Relaxed structures: CuCl2

A uniaxial stress strained a sheet of CuCl2 in its plane, at right angles to a shortest lattice vector. Positive strain is tensile. The atoms and the rest of the lattice relaxed, so that the only stress is the imposed one.

A sheet of CuCl2, spin-polarized, relaxed in PBE (GPAW) (doubtful):
3
Lattice="3.8309 -1.642 0 0 3.284 0 0 0 15.7331" pbc="T T F"
Cl 3.074 0 6.482
Cu 0 0 7.867
Cl 0.757 1.642 9.251

A sheet of CuCl2, spin-polarized, relaxed in PBEsol+U (VASP) (doubtful):
3
Lattice="3.3562 -1.6361 0 0 3.2721 0 0 0 15.7331" pbc="T T F"
Cl 2.558 0 6.527
Cu 0 0 7.867
Cl 0.798 1.636 9.206

A sheet of CuCl2, -3% uniaxial strain in its plane, at right angles to a shortest lattice vector, spin-polarized, relaxed in PBE (GPAW) (doubtful):
3
Lattice="3.7227 -1.6438 0 0 3.2876 0 0 0 15.7331" pbc="T T F"
Cl 2.973 0 6.478
Cu 0 0 7.867
Cl 0.75 1.644 9.255

A sheet of CuCl2, -3% uniaxial strain in its plane, at right angles to a shortest lattice vector, spin-polarized, relaxed in PBEsol+U (VASP) (doubtful):
3
Lattice="3.2549 -1.6414 0 0 3.2828 0 0 0 15.7331" pbc="T T F"
Cl 2.472 0 6.516
Cu 0 0 7.867
Cl 0.783 1.641 9.217

A sheet of CuCl2, -1.5% uniaxial strain in its plane, at right angles to a shortest lattice vector, spin-polarized, relaxed in PBE (GPAW) (doubtful):
3
Lattice="3.7802 -1.6427 0 0 3.2854 0 0 0 15.7331" pbc="T T F"
Cl 3.026 0 6.48
Cu 0 0 7.867
Cl 0.754 1.643 9.253

A sheet of CuCl2, -1.5% uniaxial strain in its plane, at right angles to a shortest lattice vector, spin-polarized, relaxed in PBEsol+U (VASP) (doubtful):
3
Lattice="3.3053 -1.6385 0 0 3.2769 0 0 0 15.7331" pbc="T T F"
Cl 2.514 0 6.522
Cu 0 0 7.867
Cl 0.791 1.638 9.212

A sheet of CuCl2, +1.5% uniaxial strain in its plane, at right angles to a shortest lattice vector, spin-polarized, relaxed in PBE (GPAW) (doubtful):
3
Lattice="3.8954 -1.6408 0 0 3.2817 0 0 0 15.7331" pbc="T T F"
Cl 3.135 0 6.485
Cu 0 0 7.867
Cl 0.76 1.641 9.249

A sheet of CuCl2, +1.5% uniaxial strain in its plane, at right angles to a shortest lattice vector, spin-polarized, relaxed in PBEsol+U (VASP) (doubtful):
3
Lattice="3.4059 -1.6338 0 0 3.2677 0 0 0 15.7331" pbc="T T F"
Cl 2.603 0 6.531
Cu 0 0 7.867
Cl 0.803 1.634 9.202

A sheet of CuCl2, +3% uniaxial strain in its plane, at right angles to a shortest lattice vector, spin-polarized, relaxed in PBE (GPAW) (doubtful):
3
Lattice="3.9529 -1.6403 0 0 3.2805 0 0 0 15.7331" pbc="T T F"
Cl 3.187 0 6.488
Cu 0 0 7.867
Cl 0.766 1.64 9.245

A sheet of CuCl2, +3% uniaxial strain in its plane, at right angles to a shortest lattice vector, spin-polarized, relaxed in PBEsol+U (VASP) (doubtful):
3
Lattice="3.4563 -1.6319 0 0 3.2638 0 0 0 15.7331" pbc="T T F"
Cl 2.648 0 6.535
Cu 0 0 7.867
Cl 0.808 1.632 9.198

A sheet of CuCl2, +3% uniaxial strain in its plane, at right angles to a shortest lattice vector, other dimensions held, spin-polarized, relaxed in PBE (GPAW) (doubtful):
3
Lattice="3.9529 -1.6418 0 0 3.2835 0 0 0 15.7331" pbc="T T F"
Cl 3.186 0 6.49
Cu 0 0 7.867
Cl 0.767 1.642 9.243

A sheet of CuCl2, +3% uniaxial strain in its plane, at right angles to a shortest lattice vector, other dimensions held, spin-polarized, relaxed in PBEsol+U (VASP) (doubtful):
3
Lattice="3.4563 -1.636 0 0 3.272 0 0 0 15.7331" pbc="T T F"
Cl 2.648 0 6.538
Cu 0 0 7.867
Cl 0.808 1.636 9.196
